Computed properties of Cr5Mo4Fe (P4/mmm)

This crystal was modelled from Nb5Mo4Fe (P4/mmm) by replacing Nb by Cr.

We optimised the atoms and lattice with plane-wave PBEsol in GPAW, keeping the symmetry. We then ran MS-PBEl (VASP) on the result. For comparison we relaxed it with the machine-learned potential SevenNet-l3i5.

Computing times, on virtual CPUs of a shared Intel Xeon server
Method | k-points | One run
PBEsol (GPAW) | 10×10×2 | 7.1 min on 8 CPUs
r2SCAN (VASP) | 10×10×2 | not given
MS-PBEl (VASP) | 10×10×2 | not given
SevenNet-l3i5 | n/a | 1 s on 1 CPU
One run is the wall time to compute the 10-atom cell from scratch, at fixed geometry with those k-points, plus any analysis of its bands, orbitals and charges, which differs between methods.

MS-PBEl is a meta-GGA “made simple”, meant for molecules on metals. The density of states is a broadened average over interpolated bands, and can be 20% or more from the value at the Fermi level itself. The spins were started parallel, and another order may lie lower.

data_Cr5Mo4Fe
_symmetry_space_group_name_H-M 'P4/mmm'
_symmetry_Int_Tables_number 123
_cell_length_a 2.973
_cell_length_b 2.973
_cell_length_c 14.58
_cell_angle_alpha 90
_cell_angle_beta 90
_cell_angle_gamma 90
loop_
_atom_site_label
_atom_site_fract_x
_atom_site_fract_y
_atom_site_fract_z
Fe1 0.5 0.5 0.5
Cr1 0 0 0
Cr2 0 0 0.2054
Cr3 0 0 0.4083
Mo1 0.5 0.5 0.1028
Mo2 0.5 0.5 0.3082

At 0 K, SevenNet-l3i5 finds it unstable, with imaginary vibration in a supercell of 40 atoms (down to 81i cm⁻¹).

Property | Method and value
Formation energy (eV/atom) | SevenNet-l3i5 gives 0.052
Spin moment per atom (μB) | PBEsol gives 0.23, MS-PBEl gives 0.18
Volume per atom (Å³) | PBEsol gives 12.89, SevenNet-l3i5 gives 13.13
Bulk modulus (GPa) | SevenNet-l3i5 gives 216
Density of states at E_F (states/eV per atom) | PBEsol gives 0.89, MS-PBEl gives 0.62

It has no band gap in PBEsol, and the states at the Fermi level are mainly Cr d.